Relaxed structures: Al

The amount of In in Al was varied, by putting it in place of one Al atom in cells of 27, 16 and 8 atoms. In each cell the atoms and the lattice relaxed.

In substituting for Al in Al (Fm-3m), 3.7% In, relaxed in PBE (Quantum ESPRESSO):
{"group": "Fm-3m", "cell": {"a": 12.218}, "sites": [["Al", "24e", 0, 0, 0.3331], ["Al", "32f", 0.1665, 0.1665, 0.3335], ["Al", "48h", 0, 0.1698, 0.1698], ["In", "4a", 0, 0, 0]]}

In substituting for Al in Al (Fm-3m), 6.25% In, relaxed in PBE (Quantum ESPRESSO):
{"group": "Im-3m", "cell": {"a": 8.187}, "sites": [["Al", "6b", 0, 0, 0.5], ["Al", "24h", 0, 0.2556, 0.2556], ["In", "2a", 0, 0, 0]]}

In substituting for Al in Al (Fm-3m), 12.5% In, relaxed in PBE (Quantum ESPRESSO):
{"group": "Fm-3m", "cell": {"a": 8.301}, "sites": [["Al", "4b", 0, 0, 0.5], ["Al", "24d", 0, 0.25, 0.25], ["In", "4a", 0, 0, 0]]}
